Relaxed structures: Hf2TiS2Se4

One point defect at a time was put into Hf2TiS2Se4: S-on-Se antisite (site 1 of 4); Hf vacancy (next to 6 S). The perfect cell has 36 atoms. Its lattice was held, and the atoms relaxed.

Hf2TiS2Se4 (P3m1), relaxed in r2SCAN+D3(BJ) (VASP):
{"group": "P3m1", "cell": {"a": 3.64, "c": 18.096}, "sites": [["Hf", "1a", 0, 0, 0.6641], ["Hf", "1a", 0, 0, 0.999], ["S", "1b", "1/3", "2/3", 0.7428], ["S", "1c", "2/3", "1/3", 0.5854], ["Se", "1b", "1/3", "2/3", 0.0873], ["Se", "1b", "1/3", "2/3", 0.4187], ["Se", "1c", "2/3", "1/3", 0.2552], ["Se", "1c", "2/3", "1/3", 0.9107], ["Ti", "1a", 0, 0, 0.3369]]}

Hf2TiS2Se4 (P3m1), relaxed in rev-vdW-DF2 (Quantum ESPRESSO):
{"group": "P3m1", "cell": {"a": 3.626, "c": 18.118}, "sites": [["Hf", "1a", 0, 0, 0.6641], ["Hf", "1a", 0, 0, 0.9987], ["S", "1b", "1/3", "2/3", 0.7442], ["S", "1c", "2/3", "1/3", 0.5843], ["Se", "1b", "1/3", "2/3", 0.0885], ["Se", "1b", "1/3", "2/3", 0.4201], ["Se", "1c", "2/3", "1/3", 0.254], ["Se", "1c", "2/3", "1/3", 0.909], ["Ti", "1a", 0, 0, 0.3371]]}

A neutral S-on-Se antisite (site 1 of 4) in Hf2TiS2Se4 (P3m1), 36-atom cell, relaxed in r2SCAN+D3(BJ) (VASP):
{"group": "P3m1", "cell": {"a": 7.281, "c": 18.096}, "sites": [["Hf", "1a", 0, 0, 0.0001], ["Hf", "1a", 0, 0, 0.6639], ["Hf", "3d", 0, 0.5, 0.9996], ["Hf", "3d", 0.5, 0, 0.6639], ["S", "1b", "1/3", "2/3", 0.2637], ["S", "1b", "1/3", "2/3", 0.5852], ["S", "1c", "2/3", "1/3", 0.7427], ["S", "3d", 0.1667, 0.3334, 0.7427], ["S", "3d", 0.3333, 0.1667, 0.5852], ["Se", "1b", "1/3", "2/3", 0.9112], ["Se", "1c", "2/3", "1/3", 0.0878], ["Se", "1c", "2/3", "1/3", 0.4167], ["Se", "3d", 0.1659, 0.3319, 0.4178], ["Se", "3d", 0.167, 0.334, 0.0881], ["Se", "3d", 0.3329, 0.1665, 0.9115], ["Se", "3d", 0.3339, 0.167, 0.254], ["Ti", "1a", 0, 0, 0.3356], ["Ti", "3d", 0.0044, 0.5022, 0.3349]]}

A neutral S-on-Se antisite (site 1 of 4) in Hf2TiS2Se4 (P3m1), 36-atom cell, relaxed in rev-vdW-DF2 (Quantum ESPRESSO):
{"group": "P3m1", "cell": {"a": 7.252, "c": 18.118}, "sites": [["Hf", "1c", "2/3", "1/3", 0.6641], ["Hf", "1c", "2/3", "1/3", 0.9998], ["Hf", "3d", 0.1666, 0.3333, 0.9993], ["Hf", "3d", 0.1667, 0.3334, 0.6641], ["S", "1a", 0, 0, 0.2628], ["S", "1a", 0, 0, 0.5841], ["S", "1b", "1/3", "2/3", 0.7441], ["S", "3d", 0, 0.5, 0.5842], ["S", "3d", 0.3333, 0.1666, 0.7441], ["Se", "1a", 0, 0, 0.9095], ["Se", "1b", "1/3", "2/3", 0.089], ["Se", "1b", "1/3", "2/3", 0.418], ["Se", "3d", 0.0006, 0.5003, 0.2528], ["Se", "3d", 0.3327, 0.1663, 0.0893], ["Se", "3d", 0.3348, 0.1674, 0.4192], ["Se", "3d", 0.5002, 0.0004, 0.9097], ["Ti", "1c", "2/3", "1/3", 0.3358], ["Ti", "3d", 0.1643, 0.3286, 0.3349]]}
